Relaxed structures: La3P2Te

In La3P2Te, a fraction x of the Te atoms was replaced by Se. Every composition used one cell of 12 atoms with 2 of these sites, and the atoms and the lattice relaxed.

La3P2Te (started in Immm), relaxed in vdW-DF3-opt2 (Quantum ESPRESSO):
{"group": "C2/m", "cell": {"a": 7.542, "b": 13.143, "c": 4.308, "beta": 124.83}, "sites": [["La", "2a", 0, 0, 0], ["La", "4g", 0, 0.3166, 0], ["P", "4h", 0, 0.1632, 0.5], ["Te", "2d", 0, 0.5, 0.5]]}

La3P2Te (Immm), relaxed in r2SCAN+SOC (our DFT code):
{"group": "Immm", "cell": {"a": 4.342, "b": 6.243, "c": 13.24}, "sites": [["La", "2a", 0, 0, 0], ["La", "4i", 0, 0, 0.316], ["P", "4j", 0, 0.5, 0.3364], ["Te", "2d", 0, 0.5, 0]]}

La3P2Te (Immm), relaxed in LDA (CP2K):
{"group": "Immm", "cell": {"a": 4.264, "b": 6.125, "c": 13.004}, "sites": [["La", "2a", 0, 0, 0], ["La", "4i", 0, 0, 0.3168], ["P", "4j", 0, 0.5, 0.3369], ["Te", "2d", 0, 0.5, 0]]}

La6P4TeSe (C2/m), relaxed in PBEsol (our DFT code) (doubtful: it relaxed to a cell whose proportions differ from the given one's by over 8%):
{"group": "C2/m", "cell": {"a": 7.408, "b": 12.901, "c": 7.402, "beta": 109.81}, "sites": [["La", "4i", 0.2425, 0, 0.2552], ["La", "8j", 0.2442, 0.1788, 0.7458], ["P", "4g", 0, 0.1654, 0], ["P", "4h", 0, 0.3374, 0.5], ["Se", "2c", 0, 0, 0.5], ["Te", "2b", 0, 0.5, 0]]}

La6P4TeSe (C2/m), relaxed in vdW-DF3-opt2 (Quantum ESPRESSO):
{"group": "C2/m", "cell": {"a": 7.459, "b": 12.993, "c": 7.453, "beta": 109.83}, "sites": [["La", "4i", 0.2424, 0, 0.2552], ["La", "8j", 0.2442, 0.1792, 0.7459], ["P", "4g", 0, 0.1654, 0], ["P", "4h", 0, 0.3374, 0.5], ["Se", "2c", 0, 0, 0.5], ["Te", "2b", 0, 0.5, 0]]}

La6P4TeSe (C2/m), relaxed in r2SCAN+SOC (our DFT code):
{"group": "C2/m", "cell": {"a": 7.517, "b": 13.089, "c": 7.512, "beta": 109.84}, "sites": [["La", "4i", 0.2426, 0.5, 0.7555], ["La", "8j", 0.2443, 0.3203, 0.2462], ["P", "4g", 0, 0.1631, 0], ["P", "4h", 0, 0.3346, 0.5], ["Se", "2b", 0, 0.5, 0], ["Te", "2c", 0, 0, 0.5]]}

La6P4TeSe (C2/m), relaxed in HSE06 (our DFT code):
{"group": "C2/m", "cell": {"a": 7.483, "b": 13.036, "c": 7.477, "beta": 109.85}, "sites": [["La", "4i", 0.2426, 0, 0.2554], ["La", "8j", 0.2445, 0.1797, 0.7463], ["P", "4g", 0, 0.1654, 0], ["P", "4h", 0, 0.337, 0.5], ["Se", "2c", 0, 0, 0.5], ["Te", "2b", 0, 0.5, 0]]}

La6P4TeSe (C2/m), relaxed in LDA (CP2K):
{"group": "C2/m", "cell": {"a": 7.38, "b": 12.853, "c": 7.375, "beta": 109.81}, "sites": [["La", "4i", 0.2423, 0, 0.2552], ["La", "8j", 0.2441, 0.1788, 0.7457], ["P", "4g", 0, 0.1655, 0], ["P", "4h", 0, 0.3375, 0.5], ["Se", "2c", 0, 0, 0.5], ["Te", "2b", 0, 0.5, 0]]}

La3P2Se (C2/m), relaxed in vdW-DF3-opt2 (Quantum ESPRESSO):
{"group": "C2/m", "cell": {"a": 7.377, "b": 12.834, "c": 4.255, "beta": 125.2}, "sites": [["La", "2a", 0, 0, 0], ["La", "4g", 0, 0.3255, 0], ["P", "4h", 0, 0.165, 0.5], ["Se", "2d", 0, 0.5, 0.5]]}

La3P2Se (C2/m), relaxed in LDA (CP2K):
{"group": "C2/m", "cell": {"a": 7.3, "b": 12.697, "c": 4.211, "beta": 125.21}, "sites": [["La", "2a", 0, 0, 0], ["La", "4g", 0, 0.326, 0], ["P", "4h", 0, 0.1652, 0.5], ["Se", "2d", 0, 0.5, 0.5]]}
